Relaxed structures: SiGe5

Films of SiGe5 with (100) faces were cut to different thicknesses. Hydrogen caps every broken bond. Indices refer to the conventional cell of the ordered crystal (I-4m2). On the cubic axes of the simpler crystal in which Ge and Si aren't told apart, (100) is of the type {110}. The in-plane lattice was held at the bulk's, and all atoms relaxed.

The (100) surface of SiGe5 (I-4m2), 4.0 Å film, hydrogen-capped, relaxed in r2SCAN (VASP):
24
Lattice="16.8511 0 0 0 3.9864 0 0 0 17.5753" pbc="T T F"
H 6.144 0 6.528
H 9.295 1.993 6.536
H 0.549 0 6.586
H 11.807 0 6.622
H 3.68 1.993 6.571
H 14.909 1.993 6.604
Ge 1.432 0 7.845
Ge 7.025 0 7.788
Si 12.672 0 7.836
Ge 2.815 1.993 7.843
Ge 8.406 1.993 7.791
Ge 13.999 1.993 7.844
Ge 5.573 0 9.732
Ge 11.241 0 9.733
Si 4.246 1.993 9.739
Ge 9.858 1.993 9.731
Ge 16.832 0 9.784
Ge 15.451 1.993 9.787
H 0.869 0 11.039
H 6.484 0 10.971
H 12.105 0 11.004
H 3.381 1.993 10.953
H 8.975 1.993 10.989
H 14.569 1.993 11.047

The (100) surface of SiGe5 (I-4m2), 4.0 Å film, hydrogen-capped, relaxed in PBEsol (GPAW):
24
Lattice="16.8567 0 0 0 3.9959 0 0 0 17.5753" pbc="T T F"
H 6.126 0 6.517
H 9.315 1.998 6.523
H 0.533 0 6.559
H 11.788 0 6.607
H 3.709 1.998 6.551
H 14.931 1.998 6.575
Ge 1.434 0 7.836
Ge 7.026 0 7.794
Si 12.672 0 7.83
Ge 2.819 1.998 7.836
Ge 8.409 1.998 7.797
Ge 14.003 1.998 7.833
Ge 5.574 0 9.743
Ge 11.247 0 9.739
Si 4.243 1.998 9.745
Ge 9.862 1.998 9.74
Ge 16.837 0 9.778
Ge 15.454 1.998 9.781
H 6.502 0 11.001
H 12.137 0 11.024
H 3.36 1.998 10.968
H 8.962 1.998 11.016
H 0.886 0 11.052
H 14.554 1.998 11.058

The (100) surface of SiGe5 (I-4m2), 4.0 Å film, hydrogen-capped, relaxed in LDA (CP2K):
24
Lattice="16.6135 0 0 0 3.9316 0 0 0 17.5753" pbc="T T F"
H 0.519 0 6.621
H 6.037 0 6.567
H 11.622 0 6.633
H 3.64 1.966 6.606
H 9.181 1.966 6.569
H 14.725 1.966 6.632
Ge 6.926 0 7.801
Si 12.493 0 7.847
Ge 8.291 1.966 7.803
Ge 1.403 0 7.858
Ge 2.771 1.966 7.854
Ge 13.816 1.966 7.852
Ge 5.509 0 9.724
Ge 11.077 0 9.721
Si 4.186 1.966 9.728
Ge 9.71 1.966 9.718
Ge 16.598 0 9.773
Ge 15.233 1.966 9.774
H 6.418 0 10.943
H 3.315 1.966 10.942
H 0.874 0 11.006
H 11.947 0 10.969
H 8.826 1.966 10.955
H 14.344 1.966 11.008

The (100) surface of SiGe5 (I-4m2), 6.0 Å film, hydrogen-capped, relaxed in r2SCAN (VASP):
30
Lattice="16.8511 0 0 0 3.9864 0 0 0 19.5735" pbc="T T F"
H 0.582 0 6.559
H 6.148 0 6.56
H 11.759 0 6.637
H 3.715 1.993 6.597
H 9.298 1.993 6.559
H 14.877 1.993 6.567
Ge 1.442 0 7.835
Ge 7.029 0 7.822
Si 12.647 0 7.835
Ge 8.416 1.993 7.821
Ge 13.98 1.993 7.817
Ge 2.832 1.993 7.857
Ge 5.586 0 9.787
Ge 11.273 0 9.787
Ge 16.838 0 9.787
Si 4.232 1.993 9.787
Ge 9.853 1.993 9.787
Ge 15.423 1.993 9.787
Ge 1.442 0 11.738
Si 12.647 0 11.738
Ge 2.832 1.993 11.716
Ge 7.029 0 11.752
Ge 8.416 1.993 11.752
Ge 13.98 1.993 11.756
H 11.759 0 12.936
H 0.582 0 13.014
H 6.148 0 13.013
H 3.715 1.993 12.977
H 9.298 1.993 13.014
H 14.877 1.993 13.007

The (100) surface of SiGe5 (I-4m2), 6.0 Å film, hydrogen-capped, relaxed in PBEsol (GPAW):
30
Lattice="16.8567 0 0 0 3.9959 0 0 0 19.5735" pbc="T T F"
H 0.558 0 6.537
H 6.132 0 6.539
H 9.323 1.998 6.538
H 14.903 1.998 6.545
H 11.748 0 6.621
H 3.735 1.998 6.574
Ge 1.438 0 7.83
Ge 7.033 0 7.819
Si 12.652 0 7.831
Ge 8.421 1.998 7.818
Ge 13.987 1.998 7.814
Ge 2.829 1.998 7.851
Ge 5.588 0 9.787
Ge 11.277 0 9.787
Ge 16.84 0 9.787
Si 4.231 1.998 9.787
Ge 9.858 1.998 9.787
Ge 15.426 1.998 9.787
Ge 1.438 0 11.743
Si 12.652 0 11.743
Ge 2.829 1.998 11.723
Ge 7.033 0 11.755
Ge 8.421 1.998 11.756
Ge 13.987 1.998 11.76
H 0.558 0 13.037
H 6.132 0 13.035
H 11.748 0 12.952
H 3.735 1.998 12.999
H 9.323 1.998 13.035
H 14.903 1.998 13.028

The (100) surface of SiGe5 (I-4m2), 6.0 Å film, hydrogen-capped, relaxed in LDA (CP2K):
30
Lattice="16.6135 0 0 0 3.9316 0 0 0 19.5735" pbc="T T F"
H 0.546 0 6.611
H 6.044 0 6.613
H 3.673 1.966 6.642
H 9.189 1.966 6.612
H 14.692 1.966 6.617
H 11.574 0 6.667
Ge 6.932 0 7.85
Ge 8.3 1.966 7.848
Ge 13.796 1.966 7.846
Ge 1.415 0 7.86
Si 12.47 0 7.864
Ge 2.787 1.966 7.88
Ge 5.515 0 9.787
Ge 11.104 0 9.787
Ge 16.603 0 9.787
Si 4.171 1.966 9.787
Ge 9.708 1.966 9.787
Ge 15.211 1.966 9.787
Ge 1.415 0 11.713
Ge 6.932 0 11.724
Si 12.47 0 11.709
Ge 2.787 1.966 11.694
Ge 8.3 1.966 11.725
Ge 13.796 1.966 11.727
H 11.574 0 12.906
H 3.673 1.966 12.932
H 0.546 0 12.963
H 6.044 0 12.961
H 9.189 1.966 12.962
H 14.692 1.966 12.957

The (100) surface of SiGe5 (I-4m2), 8.0 Å film, hydrogen-capped, relaxed in r2SCAN (VASP):
36
Lattice="16.8511 0 0 0 3.9864 0 0 0 21.5716" pbc="T T F"
H 0.587 0 6.544
H 6.163 0 6.56
H 3.728 1.993 6.6
H 9.308 1.993 6.573
H 14.853 1.993 6.565
H 11.738 0 6.666
Ge 1.446 0 7.821
Ge 7.037 0 7.827
Ge 8.424 1.993 7.833
Ge 13.967 1.993 7.825
Si 12.636 0 7.857
Ge 2.834 1.993 7.854
Ge 5.586 0 9.789
Ge 11.273 0 9.82
Ge 16.843 0 9.776
Si 4.226 1.993 9.793
Ge 9.848 1.993 9.812
Ge 15.426 1.993 9.783
Ge 1.422 0 11.76
Ge 7.001 0 11.789
Si 12.652 0 11.778
Ge 2.847 1.993 11.751
Ge 8.418 1.993 11.795
Ge 14.011 1.993 11.782
Ge 5.542 0 13.747
Ge 11.26 0 13.718
Ge 16.849 0 13.738
Si 4.21 1.993 13.714
Ge 15.463 1.993 13.744
Ge 9.872 1.993 13.751
H 3.312 1.993 14.906
H 0.883 0 14.999
H 6.427 0 15.007
H 12.154 0 14.972
H 9.012 1.993 15.028
H 14.588 1.993 15.012

The (100) surface of SiGe5 (I-4m2), 8.0 Å film, hydrogen-capped, relaxed in PBEsol (GPAW):
36
Lattice="16.8567 0 0 0 3.9959 0 0 0 21.5716" pbc="T T F"
H 0.569 0 6.522
H 6.137 0 6.537
H 9.327 1.998 6.546
H 14.88 1.998 6.539
H 11.73 0 6.644
H 3.756 1.998 6.581
Ge 1.449 0 7.817
Ge 7.034 0 7.82
Si 12.641 0 7.849
Ge 2.837 1.998 7.849
Ge 8.422 1.998 7.824
Ge 13.975 1.998 7.817
Ge 5.588 0 9.791
Ge 11.272 0 9.815
Ge 16.85 0 9.776
Si 4.227 1.998 9.797
Ge 9.848 1.998 9.807
Ge 15.433 1.998 9.781
Ge 1.42 0 11.765
Ge 7.004 0 11.791
Si 12.655 0 11.775
Ge 2.844 1.998 11.757
Ge 8.422 1.998 11.795
Ge 14.016 1.998 11.78
Ge 11.266 0 13.723
Ge 16.85 0 13.747
Si 4.213 1.998 13.723
Ge 5.547 0 13.755
Ge 9.877 1.998 13.755
Ge 15.463 1.998 13.752
H 3.301 1.998 14.928
H 0.899 0 15.025
H 6.451 0 15.033
H 12.184 0 14.991
H 8.998 1.998 15.05
H 14.565 1.998 15.035

The (100) surface of SiGe5 (I-4m2), 8.0 Å film, hydrogen-capped, relaxed in LDA (CP2K):
36
Lattice="16.6135 0 0 0 3.9316 0 0 0 21.5716" pbc="T T F"
H 0.562 0 6.606
H 6.056 0 6.628
H 9.203 1.966 6.645
H 14.662 1.966 6.624
H 11.546 0 6.708
H 3.694 1.966 6.66
Ge 1.424 0 7.859
Ge 6.938 0 7.869
Si 12.453 0 7.897
Ge 2.795 1.966 7.889
Ge 8.306 1.966 7.876
Ge 13.778 1.966 7.863
Ge 5.516 0 9.807
Ge 11.103 0 9.835
Ge 16.608 0 9.786
Si 4.167 1.966 9.809
Ge 9.702 1.966 9.828
Ge 15.212 1.966 9.795
Ge 1.395 0 11.743
Ge 2.796 1.966 11.737
Ge 6.906 0 11.777
Si 12.474 0 11.763
Ge 8.301 1.966 11.785
Ge 13.822 1.966 11.765
Ge 0 0 13.696
Ge 5.471 0 13.708
Ge 11.102 0 13.682
Si 4.146 1.966 13.675
Ge 9.731 1.966 13.712
Ge 15.245 1.966 13.703
H 0.896 0 14.927
H 6.355 0 14.947
H 12.001 0 14.911
H 3.239 1.966 14.864
H 14.362 1.966 14.944
H 8.868 1.966 14.966
